Relaxed structures: HfZr2TaSe8

In HfZr2TaSe8, one Se atom in 16 (site 3 of 4) was replaced by S or Sb. All runs used one cell of 24 atoms, in which the atoms and the lattice relaxed.

HfZr2TaSe8 (P2/m), relaxed in r2SCAN+rVV10 (our DFT code):
{"group": "P2/m", "cell": {"a": 6.413, "b": 3.694, "c": 12.405, "beta": 90.14}, "sites": [["Hf", "1e", 0.5, 0.5, 0], ["Se", "2m", 0.3257, 0, 0.1267], ["Se", "2m", 0.3337, 0, 0.6299], ["Se", "2n", 0.1598, 0.5, 0.8744], ["Se", "2n", 0.1663, 0.5, 0.3703], ["Ta", "1a", 0, 0, 0], ["Zr", "1c", 0, 0, 0.5], ["Zr", "1h", 0.5, 0.5, 0.5]]}

HfZr2TaSe8 (P2/m), relaxed in vdW-DF3-opt2 (Quantum ESPRESSO):
{"group": "P2/m", "cell": {"a": 6.367, "b": 3.668, "c": 12.293, "beta": 90.09}, "sites": [["Hf", "1e", 0.5, 0.5, 0], ["Se", "2m", 0.3262, 0, 0.1298], ["Se", "2m", 0.3335, 0, 0.633], ["Se", "2n", 0.1601, 0.5, 0.8711], ["Se", "2n", 0.1664, 0.5, 0.3672], ["Ta", "1a", 0, 0, 0], ["Zr", "1c", 0, 0, 0.5], ["Zr", "1h", 0.5, 0.5, 0.5]]}

HfZr2TaSe8 (P2/m), relaxed in rev-vdW-DF2 (CP2K):
{"group": "P2/m", "cell": {"a": 6.394, "b": 3.686, "c": 12.395, "beta": 90.06}, "sites": [["Hf", "1e", 0.5, 0.5, 0], ["Se", "2m", 0.3264, 0, 0.1287], ["Se", "2m", 0.3334, 0, 0.6321], ["Se", "2n", 0.1604, 0.5, 0.8721], ["Se", "2n", 0.1665, 0.5, 0.3682], ["Ta", "1a", 0, 0, 0], ["Zr", "1c", 0, 0, 0.5], ["Zr", "1h", 0.5, 0.5, 0.5]]}

S substituting for Se (site 3 of 4) in HfZr2TaSe8 (P2/m), 1 in 16, relaxed in r2SCAN+rVV10 (our DFT code):
24
Lattice="0 -7.3722 0 6.4013 -3.6861 -0.0109 -0.0214 3.6861 12.3812" pbc="T T T"
Se 5.382 -9.215 1.507
Se 2.087 -7.373 1.56
Se 5.358 -5.529 1.552
Se 2.087 -3.686 1.56
Se 4.257 -7.375 4.574
Se 1.057 -5.529 4.577
Se 4.257 -3.683 4.574
Se 1.06 -1.843 4.581
Zr 3.191 -5.529 6.187
Zr -0.009 -3.686 6.192
Zr 3.192 -1.843 6.197
Zr -0.009 0 6.192
Se 5.327 -5.529 7.793
Se 2.124 -3.689 7.807
Se 5.331 -1.843 7.799
Se 2.124 0.003 7.807
Se 4.301 -3.682 10.781
Se 0.991 -1.843 10.809
Se 4.301 -0.004 10.781
S 1.006 1.843 10.971
Hf 3.163 -1.843 12.349
Hf 3.163 1.843 12.348
Ta -0.014 0.049 12.364
Ta -0.014 3.637 12.364

S substituting for Se (site 3 of 4) in HfZr2TaSe8 (P2/m), 1 in 16, relaxed in rVV10 (our DFT code):
24
Lattice="0 -7.4525 0 6.4679 -3.7263 -0.0089 -0.0179 3.7263 12.3834" pbc="T T T"
Se 5.435 -9.316 1.541
Se 2.112 -7.452 1.591
Se 5.415 -5.589 1.585
Se 2.112 -3.727 1.591
Se 4.303 -7.456 4.55
Se 4.303 -3.723 4.55
Se 1.07 -5.589 4.551
Se 1.073 -1.863 4.557
Zr 3.226 -5.589 6.188
Zr -0.007 -3.727 6.193
Zr 3.228 -1.863 6.201
Zr -0.007 0 6.193
Se 5.384 -5.589 7.822
Se 2.147 -3.731 7.837
Se 5.39 -1.863 7.829
Se 2.147 0.004 7.837
Se 4.348 -3.724 10.753
Se 1.008 -1.863 10.777
Se 4.348 -0.003 10.753
S 1.016 1.863 10.954
Hf 3.193 1.863 12.346
Hf 3.204 -1.863 12.351
Ta -0.009 0.043 12.365
Ta -0.009 3.684 12.365

S substituting for Se (site 3 of 4) in HfZr2TaSe8 (P2/m), 1 in 16, relaxed in vdW-DF3-opt2 (Quantum ESPRESSO):
24
Lattice="0 -7.3199 0 6.3534 -3.66 -0.0086 -0.0172 3.66 12.272" pbc="T T T"
Se 5.337 -9.15 1.54
Se 2.077 -7.32 1.586
Se 5.321 -5.49 1.58
Se 2.077 -3.66 1.586
Se 4.226 -7.323 4.496
Se 1.05 -5.49 4.497
Se 4.226 -3.657 4.496
Se 1.053 -1.83 4.502
Zr 3.168 -5.49 6.132
Zr -0.007 -3.66 6.137
Zr 3.17 -1.83 6.143
Zr -0.007 0 6.137
Se 5.288 -5.49 7.763
Se 2.108 -3.664 7.777
Se 5.293 -1.83 7.77
Se 2.108 0.004 7.777
Se 4.27 -3.657 10.65
Se 4.27 -0.003 10.65
Se 0.993 -1.83 10.673
S 0.999 1.83 10.84
Hf 3.151 -1.83 12.244
Hf 3.138 1.83 12.236
Ta -0.008 0.038 12.255
Ta -0.008 3.622 12.255

S substituting for Se (site 3 of 4) in HfZr2TaSe8 (P2/m), 1 in 16, relaxed in rev-vdW-DF2 (CP2K):
24
Lattice="0 -7.3518 0 6.3778 -3.6759 -0.0071 -0.0141 3.6759 12.3673" pbc="T T T"
Se 5.359 -9.19 1.537
Se 2.087 -7.352 1.583
Se 5.342 -5.514 1.58
Se 2.087 -3.675 1.583
Se 4.243 -7.356 4.545
Se 1.055 -5.514 4.545
Se 4.243 -3.672 4.545
Se 1.058 -1.838 4.55
Zr 3.181 -5.514 6.182
Zr -0.007 -3.676 6.186
Zr 3.182 -1.838 6.196
Zr -0.007 0 6.186
Se 5.308 -5.514 7.815
Se 2.116 -3.681 7.829
Se 5.315 -1.838 7.823
Se 2.116 0.005 7.829
Se 4.287 -3.673 10.744
Se 4.287 -0.003 10.744
Se 1.003 -1.838 10.766
S 1.007 1.838 10.941
Hf 3.166 -1.838 12.34
Ta -0.003 0.044 12.344
Hf 3.158 1.838 12.335
Ta -0.003 3.632 12.344

Sb substituting for Se (site 3 of 4) in HfZr2TaSe8 (P2/m), 1 in 16, relaxed in r2SCAN+rVV10 (our DFT code):
24
Lattice="0 -7.4119 0 6.4339 -3.7059 -0.0109 -0.0215 3.7059 12.4511" pbc="T T T"
Hf 3.178 -5.559 -0.003
Ta 0.01 -3.649 0.017
Ta 0.01 -0.057 0.017
Hf 3.282 -9.265 0.078
Se 5.405 -9.265 1.576
Se 2.083 -7.396 1.588
Se 5.399 -5.559 1.567
Se 2.083 -3.722 1.588
Se 4.284 -7.414 4.607
Se 1.068 -5.559 4.621
Se 4.284 -3.704 4.607
Se 1.07 -1.853 4.614
Zr 3.214 -5.559 6.213
Zr -0.006 -3.704 6.217
Zr 3.21 -1.853 6.223
Zr -0.006 -0.002 6.217
Se 5.359 -5.559 7.821
Se 2.141 -3.708 7.825
Se 5.365 -1.853 7.824
Se 2.141 0.002 7.825
Sb 0.969 1.853 10.623
Se 4.288 -3.719 10.906
Se 1.005 -1.853 10.927
Se 4.288 0.013 10.906

Sb substituting for Se (site 3 of 4) in HfZr2TaSe8 (P2/m), 1 in 16, relaxed in rVV10 (our DFT code):
24
Lattice="0 -7.4794 0 6.4947 -3.7397 -0.0092 -0.0183 3.7397 12.492" pbc="T T T"
Hf 3.207 -5.61 0
Ta 0.01 -3.681 0.029
Ta 0.01 -0.059 0.029
Hf 3.315 -9.349 0.088
Se 5.454 -9.349 1.62
Se 2.107 -7.462 1.629
Se 5.449 -5.61 1.613
Se 2.107 -3.757 1.629
Se 4.326 -7.482 4.592
Se 1.079 -5.61 4.607
Se 4.326 -3.738 4.592
Se 1.081 -1.87 4.599
Zr 3.245 -5.61 6.229
Zr -0.006 -3.737 6.23
Zr 3.241 -1.87 6.237
Zr -0.006 -0.003 6.23
Se 5.41 -5.61 7.867
Se 2.162 -3.74 7.869
Se 5.414 -1.87 7.868
Se 2.162 0.001 7.869
Sb 0.985 1.87 10.626
Se 4.332 -3.756 10.919
Se 1.024 -1.87 10.936
Se 4.332 0.016 10.919

Sb substituting for Se (site 3 of 4) in HfZr2TaSe8 (P2/m), 1 in 16, relaxed in vdW-DF3-opt2 (Quantum ESPRESSO):
24
Lattice="0 -7.3414 0 6.3766 -3.6707 -0.0092 -0.0183 3.6707 12.3485" pbc="T T T"
Hf 3.16 -5.506 0.006
Ta 0.001 -3.638 0.022
Ta 0.001 -0.033 0.022
Hf 3.245 -9.177 0.069
Se 5.355 -9.177 1.606
Se 2.071 -7.328 1.616
Se 5.352 -5.506 1.598
Se 2.071 -3.684 1.616
Se 4.246 -7.346 4.531
Se 1.059 -5.506 4.542
Se 4.246 -3.666 4.531
Se 1.065 -1.835 4.538
Zr 3.186 -5.506 6.162
Zr -0.007 -3.669 6.164
Zr 3.181 -1.835 6.179
Zr -0.007 -0.002 6.164
Se 5.31 -5.506 7.797
Se 2.12 -3.675 7.804
Se 5.32 -1.835 7.805
Se 2.12 0.005 7.804
Sb 0.974 1.835 10.49
Se 4.253 -3.682 10.771
Se 1.012 -1.835 10.785
Se 4.253 0.011 10.771

Sb substituting for Se (site 3 of 4) in HfZr2TaSe8 (P2/m), 1 in 16, relaxed in rev-vdW-DF2 (CP2K):
24
Lattice="0 -7.3842 0 6.4093 -3.6921 -0.0066 -0.013 3.6921 12.4703" pbc="T T T"
Hf 3.175 -5.538 0.011
Ta 0.007 -3.656 0.029
Ta 0.007 -0.037 0.029
Hf 3.27 -9.23 0.078
Se 5.382 -9.23 1.616
Se 2.085 -7.37 1.623
Se 5.379 -5.538 1.605
Se 2.085 -3.706 1.623
Se 4.27 -7.385 4.587
Se 1.066 -5.538 4.6
Se 4.27 -3.691 4.587
Se 1.066 -1.846 4.592
Zr 3.202 -5.538 6.223
Zr -0.005 -3.69 6.224
Zr 3.199 -1.846 6.222
Zr -0.005 -0.002 6.224
Se 5.338 -5.538 7.858
Se 2.134 -3.691 7.858
Se 5.339 -1.846 7.858
Se 2.134 -0.001 7.858
Sb 0.983 1.846 10.609
Se 4.28 -3.704 10.903
Se 1.022 -1.846 10.916
Se 4.28 0.012 10.903
